Relaxed structures: MoN

The crystal structure of MoN was changed from NiAs type to WC type or C2/m. The composition was held, and the atoms and the lattice relaxed within each structure's symmetry.

MoN (P63/mmc), unstable to distortion according to a learned potential, relaxed in PBE+D3(BJ) (VASP):
{"group": "P6_3/mmc", "cell": {"a": 2.837, "c": 5.658}, "sites": [["Mo", "2a", 0, 0, 0], ["N", "2d", "1/3", "2/3", 0.75]]}

MoN (P-6m2), relaxed in PBE+D3(BJ) (VASP):
{"group": "P-6m2", "cell": {"a": 2.849, "c": 2.838}, "sites": [["Mo", "1a", 0, 0, 0], ["N", "1f", "2/3", "1/3", 0.5]]}

MoN (I4/mmm), relaxed in PBE+D3(BJ) (VASP):
{"group": "I4/mmm", "cell": {"a": 2.84, "c": 11.363}, "sites": [["Mo", "4e", 0, 0, 0.3946], ["N", "4e", 0, 0, 0.1511]]}
